Relaxed structures: Li2TaNbS6

Biaxial strain was applied to Li2TaNbS6 in the (0001) plane. Positive strain is tensile. The atoms and the rest of the lattice relaxed, so that the only stress is the imposed one.

Li2TaNbS6 (R3), -2% biaxial strain in the (0001) plane, relaxed in PBE (VASP):
{"group": "R3", "cell": {"a": 6.188, "c": 17.18}, "sites": [["Li", "3a", 0, 0, 0.2029], ["Li", "3a", 0, 0, 0.7052], ["Nb", "3a", 0, 0, 0.0061], ["S", "9b", 0.0046, 0.6466, 0.773], ["S", "9b", 0.0048, 0.3606, 0.2721], ["Ta", "3a", 0, 0, 0.5067]]}

Li2TaNbS6 (R3), -1% biaxial strain in the (0001) plane, relaxed in PBE (VASP):
{"group": "R3", "cell": {"a": 6.251, "c": 17.05}, "sites": [["Li", "3a", 0, 0, 0.293], ["Li", "3a", 0, 0, 0.7955], ["Nb", "3a", 0, 0, 0.9944], ["S", "9b", 0.0277, 0.6903, 0.5607], ["S", "9b", 0.0304, 0.3377, 0.0616], ["Ta", "3a", 0, 0, 0.4937]]}

Li2TaNbS6 (R3), +1% biaxial strain in the (0001) plane, relaxed in PBE (VASP):
{"group": "R3", "cell": {"a": 6.378, "c": 16.809}, "sites": [["Li", "3a", 0, 0, 0.2892], ["Li", "3a", 0, 0, 0.7926], ["Nb", "3a", 0, 0, 0.9956], ["S", "9b", 0.0336, 0.6974, 0.5615], ["S", "9b", 0.0365, 0.3369, 0.0623], ["Ta", "3a", 0, 0, 0.4947]]}

Li2TaNbS6 (R3), +2% biaxial strain in the (0001) plane, relaxed in PBE (VASP):
{"group": "R3", "cell": {"a": 6.441, "c": 16.695}, "sites": [["Li", "3a", 0, 0, 0.2087], ["Li", "3a", 0, 0, 0.7127], ["Nb", "3a", 0, 0, 0.0037], ["S", "9b", 0.0023, 0.6325, 0.7715], ["S", "9b", 0.0031, 0.3728, 0.2707], ["Ta", "3a", 0, 0, 0.5047]]}

Li2TaNbS6 (R3), +2% biaxial strain in the (0001) plane, other dimensions held, relaxed in PBE (VASP):
{"group": "R3", "cell": {"a": 6.441, "c": 16.927}, "sites": [["Li", "3a", 0, 0, 0.2082], ["Li", "3a", 0, 0, 0.7127], ["Nb", "3a", 0, 0, 0.0027], ["S", "9b", 0.0025, 0.6316, 0.772], ["S", "9b", 0.0032, 0.3742, 0.271], ["Ta", "3a", 0, 0, 0.5038]]}
